Relaxed structures: WMoS4

In WMoS4, one S atom in 32 (site 3 of 4) was replaced by P or Br. All runs used one cell of 48 atoms, in which the atoms and the lattice relaxed.

WMoS4 (P-3m1), relaxed in r2SCAN+D3(BJ):
{"group": "P-3m1", "cell": {"a": 3.168, "c": 24.756}, "sites": [["Mo", "2d", "1/3", "2/3", 0.1247], ["S", "2d", "1/3", "2/3", 0.3117], ["S", "2d", "1/3", "2/3", 0.4377], ["S", "2d", "1/3", "2/3", 0.8125], ["S", "2d", "1/3", "2/3", 0.9381], ["W", "2d", "1/3", "2/3", 0.6253]]}

WMoS4 (P-3m1), relaxed in r2SCAN+rVV10:
{"group": "P-3m1", "cell": {"a": 3.171, "c": 24.925}, "sites": [["Mo", "2d", "1/3", "2/3", 0.1247], ["S", "2d", "1/3", "2/3", 0.3121], ["S", "2d", "1/3", "2/3", 0.4374], ["S", "2d", "1/3", "2/3", 0.8128], ["S", "2d", "1/3", "2/3", 0.9377], ["W", "2d", "1/3", "2/3", 0.6253]]}

P substituting for S (site 3 of 4) in WMoS4 (P-3m1), 1 in 32, relaxed in r2SCAN+D3(BJ):
{"group": "P3m1", "cell": {"a": 6.351, "c": 24.528}, "sites": [["Mo", "1a", 0, 0, 0.8739], ["Mo", "1c", "2/3", "1/3", 0.1249], ["Mo", "3d", 0.1667, 0.3333, 0.1249], ["Mo", "3d", 0.5, 0, 0.874], ["P", "1a", 0, 0, 0.5602], ["S", "1a", 0, 0, 0.0617], ["S", "1a", 0, 0, 0.1882], ["S", "1a", 0, 0, 0.6877], ["S", "1c", "2/3", "1/3", 0.3136], ["S", "1c", "2/3", "1/3", 0.4404], ["S", "1c", "2/3", "1/3", 0.8108], ["S", "1c", "2/3", "1/3", 0.9372], ["S", "3d", 0, 0.5, 0.0617], ["S", "3d", 0.0008, 0.5004, 0.5612], ["S", "3d", 0.166, 0.3321, 0.4404], ["S", "3d", 0.1666, 0.3333, 0.9372], ["S", "3d", 0.1667, 0.3334, 0.8108], ["S", "3d", 0.1668, 0.3337, 0.3134], ["S", "3d", 0.5, 0, 0.1882], ["S", "3d", 0.5014, 0.0027, 0.6874], ["W", "1a", 0, 0, 0.3768], ["W", "1c", "2/3", "1/3", 0.6239], ["W", "3d", 0.0002, 0.5001, 0.3771], ["W", "3d", 0.1661, 0.3321, 0.6241]]}

P substituting for S (site 3 of 4) in WMoS4 (P-3m1), 1 in 32, relaxed in PBE+D3(BJ):
{"group": "P3m1", "cell": {"a": 6.316, "c": 24.003}, "sites": [["Mo", "1a", 0, 0, 0.8739], ["Mo", "1c", "2/3", "1/3", 0.1249], ["Mo", "3d", 0.1667, 0.3333, 0.1249], ["Mo", "3d", 0.5, 0, 0.874], ["P", "1a", 0, 0, 0.5577], ["S", "1a", 0, 0, 0.0598], ["S", "1a", 0, 0, 0.19], ["S", "1a", 0, 0, 0.6894], ["S", "1c", "2/3", "1/3", 0.3118], ["S", "1c", "2/3", "1/3", 0.4425], ["S", "1c", "2/3", "1/3", 0.8089], ["S", "1c", "2/3", "1/3", 0.939], ["S", "3d", 0, 0.5, 0.0598], ["S", "3d", 0.0007, 0.5004, 0.559], ["S", "3d", 0.1657, 0.3314, 0.4427], ["S", "3d", 0.1666, 0.3333, 0.939], ["S", "3d", 0.1667, 0.3334, 0.8089], ["S", "3d", 0.1669, 0.3339, 0.3116], ["S", "3d", 0.5, 0, 0.19], ["S", "3d", 0.5013, 0.0025, 0.6893], ["W", "1a", 0, 0, 0.3769], ["W", "1c", "2/3", "1/3", 0.6238], ["W", "3d", 0.0003, 0.5002, 0.3773], ["W", "3d", 0.1663, 0.3325, 0.6239]]}

P substituting for S (site 3 of 4) in WMoS4 (P-3m1), 1 in 32, relaxed in r2SCAN+rVV10:
{"group": "P3m1", "cell": {"a": 6.358, "c": 24.69}, "sites": [["Mo", "1a", 0, 0, 0.8739], ["Mo", "1c", "2/3", "1/3", 0.125], ["Mo", "3d", 0.1667, 0.3333, 0.125], ["Mo", "3d", 0.5, 0, 0.8739], ["P", "1a", 0, 0, 0.5604], ["S", "1a", 0, 0, 0.0621], ["S", "1a", 0, 0, 0.1879], ["S", "1a", 0, 0, 0.6872], ["S", "1c", "2/3", "1/3", 0.314], ["S", "1c", "2/3", "1/3", 0.4402], ["S", "1c", "2/3", "1/3", 0.811], ["S", "1c", "2/3", "1/3", 0.9368], ["S", "3d", 0, 0.5, 0.0621], ["S", "3d", 0.0008, 0.5004, 0.5614], ["S", "3d", 0.1661, 0.3322, 0.4402], ["S", "3d", 0.1666, 0.3333, 0.9368], ["S", "3d", 0.1667, 0.3334, 0.811], ["S", "3d", 0.1668, 0.3336, 0.3139], ["S", "3d", 0.5, 0, 0.1879], ["S", "3d", 0.5014, 0.0027, 0.6869], ["W", "1a", 0, 0, 0.377], ["W", "1c", "2/3", "1/3", 0.6238], ["W", "3d", 0.0002, 0.5001, 0.3772], ["W", "3d", 0.166, 0.3321, 0.624]]}

Br substituting for S (site 3 of 4) in WMoS4 (P-3m1), 1 in 32, relaxed in r2SCAN+D3(BJ):
{"group": "P3m1", "cell": {"a": 6.34, "c": 24.827}, "sites": [["Br", "1a", 0, 0, 0.5523], ["Mo", "1a", 0, 0, 0.876], ["Mo", "1c", "2/3", "1/3", 0.1243], ["Mo", "3d", 0.1666, 0.3333, 0.1243], ["Mo", "3d", 0.5, 0.0001, 0.876], ["S", "1a", 0, 0, 0.0617], ["S", "1a", 0, 0, 0.1869], ["S", "1a", 0, 0, 0.6885], ["S", "1c", "2/3", "1/3", 0.3103], ["S", "1c", "2/3", "1/3", 0.4363], ["S", "1c", "2/3", "1/3", 0.8134], ["S", "1c", "2/3", "1/3", 0.9386], ["S", "3d", 0.002, 0.501, 0.6908], ["S", "3d", 0.1666, 0.3331, 0.3105], ["S", "3d", 0.1666, 0.3332, 0.8134], ["S", "3d", 0.1667, 0.3333, 0.9386], ["S", "3d", 0.167, 0.3341, 0.4361], ["S", "3d", 0.5, 0, 0.1869], ["S", "3d", 0.5, 0, 0.0617], ["S", "3d", 0.5004, 0.0007, 0.5644], ["W", "1a", 0, 0, 0.3734], ["W", "1c", "2/3", "1/3", 0.6274], ["W", "3d", 0.17, 0.34, 0.6276], ["W", "3d", 0.5002, 0.0004, 0.3733]]}

Br substituting for S (site 3 of 4) in WMoS4 (P-3m1), 1 in 32, relaxed in PBE+D3(BJ):
{"group": "P3m1", "cell": {"a": 6.305, "c": 24.318}, "sites": [["Br", "1a", 0, 0, 0.5505], ["Mo", "1a", 0, 0, 0.876], ["Mo", "1c", "2/3", "1/3", 0.1243], ["Mo", "3d", 0.1666, 0.3333, 0.1243], ["Mo", "3d", 0.5, 0.0001, 0.876], ["S", "1a", 0, 0, 0.0599], ["S", "1a", 0, 0, 0.1887], ["S", "1a", 0, 0, 0.6912], ["S", "1c", "2/3", "1/3", 0.3082], ["S", "1c", "2/3", "1/3", 0.4382], ["S", "1c", "2/3", "1/3", 0.8116], ["S", "1c", "2/3", "1/3", 0.9404], ["S", "3d", 0.0022, 0.5011, 0.6927], ["S", "3d", 0.1665, 0.3331, 0.3084], ["S", "3d", 0.1666, 0.3332, 0.8116], ["S", "3d", 0.1667, 0.3333, 0.9404], ["S", "3d", 0.1672, 0.3344, 0.438], ["S", "3d", 0.5, 0, 0.1887], ["S", "3d", 0.5, 0, 0.0599], ["S", "3d", 0.5004, 0.0009, 0.5625], ["W", "1a", 0, 0, 0.3733], ["W", "1c", "2/3", "1/3", 0.6275], ["W", "3d", 0.1687, 0.3374, 0.6277], ["W", "3d", 0.5003, 0.0006, 0.3732]]}

Br substituting for S (site 3 of 4) in WMoS4 (P-3m1), 1 in 32, relaxed in r2SCAN+rVV10:
{"group": "P3m1", "cell": {"a": 6.348, "c": 24.995}, "sites": [["Br", "1a", 0, 0, 0.5526], ["Mo", "1a", 0, 0, 0.8759], ["Mo", "1c", "2/3", "1/3", 0.1244], ["Mo", "3d", 0.1666, 0.3333, 0.1244], ["Mo", "3d", 0.5, 0.0001, 0.8759], ["S", "1a", 0, 0, 0.0621], ["S", "1a", 0, 0, 0.1867], ["S", "1a", 0, 0, 0.6878], ["S", "1c", "2/3", "1/3", 0.3109], ["S", "1c", "2/3", "1/3", 0.4361], ["S", "1c", "2/3", "1/3", 0.8136], ["S", "1c", "2/3", "1/3", 0.9382], ["S", "3d", 0.0019, 0.501, 0.6903], ["S", "3d", 0.1666, 0.3331, 0.311], ["S", "3d", 0.1666, 0.3332, 0.8136], ["S", "3d", 0.1667, 0.3333, 0.9381], ["S", "3d", 0.167, 0.334, 0.436], ["S", "3d", 0.5, 0, 0.1866], ["S", "3d", 0.5, 0, 0.0622], ["S", "3d", 0.5004, 0.0007, 0.5646], ["W", "1a", 0, 0, 0.3736], ["W", "1c", "2/3", "1/3", 0.6273], ["W", "3d", 0.1702, 0.3405, 0.6275], ["W", "3d", 0.5002, 0.0004, 0.3735]]}
